Relaxed structures: PtNiSi2

In PtNiSi2, every Si atom was replaced by Co or Cu. Each began in the structure of PtNiSi2, and the atoms and the lattice relaxed within its symmetry.

PtNiSi2 (P4mm), relaxed in PBEsol (VASP):
{"group": "P4mm", "cell": {"a": 3.266, "c": 4.848}, "sites": [["Ni", "1b", 0.5, 0.5, 0.3264], ["Pt", "1a", 0, 0, 0.6586], ["Si", "1a", 0, 0, 0.1638], ["Si", "1b", 0.5, 0.5, 0.8512]]}

PtNiSi2 (P4mm), relaxed in PBE (Quantum ESPRESSO):
{"group": "P4mm", "cell": {"a": 3.305, "c": 4.885}, "sites": [["Ni", "1b", 0.5, 0.5, 0.3249], ["Pt", "1a", 0, 0, 0.6604], ["Si", "1a", 0, 0, 0.1644], ["Si", "1b", 0.5, 0.5, 0.8503]]}

PtNiCo2 (P4mm), spin-polarized, unstable to distortion according to a learned potential, relaxed in PBE (Quantum ESPRESSO):
{"group": "P4mm", "cell": {"a": 2.978, "c": 5.54}, "sites": [["Co", "1a", 0, 0, 0.1256], ["Co", "1b", 0.5, 0.5, 0.9051], ["Ni", "1b", 0.5, 0.5, 0.3473], ["Pt", "1a", 0, 0, 0.622]]}

PtNiCo2 (P4mm), held on the lattice of PtNiSi2, spin-polarized, relaxed in PBEsol (VASP):
{"group": "P4mm", "cell": {"a": 3.266, "c": 4.848}, "sites": [["Co", "1a", 0, 0, 0.123], ["Co", "1b", 0.5, 0.5, 0.8849], ["Ni", "1b", 0.5, 0.5, 0.3693], ["Pt", "1a", 0, 0, 0.6228]]}
